Relaxed structures: Cu

The amount of Zn in Cu was varied, by putting it in place of one Cu atom (site 1 of 2) in cells of 36, 16 and 4 atoms. In each cell the atoms and the lattice relaxed.

Zn substituting for Cu (site 1 of 2) in Cu (P63/mmc), 2.78% Zn, relaxed in PBE (VASP):
{"group": "P-3m1", "cell": {"a": 7.701, "c": 8.438}, "sites": [["Cu", "1b", 0, 0, 0.5], ["Cu", "2d", "1/3", "2/3", 0.0002], ["Cu", "2d", "1/3", "2/3", 0.4998], ["Cu", "6g", 0, 0.3348, 0], ["Cu", "6h", 0, 0.3335, 0.5], ["Cu", "6i", 0.1112, 0.5556, 0.2502], ["Cu", "6i", 0.1117, 0.2235, 0.2515], ["Cu", "6i", 0.2223, 0.4447, 0.7498], ["Zn", "1a", 0, 0, 0]]}

Zn substituting for Cu (site 1 of 2) in Cu (P63/mmc), 6.25% Zn, relaxed in PBE (VASP):
{"group": "P-3m1", "cell": {"a": 5.154, "c": 8.427}, "sites": [["Cu", "1b", 0, 0, 0.5], ["Cu", "2d", "1/3", "2/3", 0.749], ["Cu", "3e", 0, 0.5, 0], ["Cu", "3f", 0, 0.5, 0.5], ["Cu", "6i", 0.1674, 0.3349, 0.2516], ["Zn", "1a", 0, 0, 0]]}

Zn substituting for Cu (site 1 of 2) in Cu (P63/mmc), 25% Zn, relaxed in PBE (VASP) (doubtful):
4
Lattice="2.6156 0 0 -1.3078 2.2652 0 0 0 8.4727" pbc="T T T"
Zn 0 0 0
Cu 0 1.51 2.165
Cu 0 0 4.236
Cu 1.308 0.755 6.308
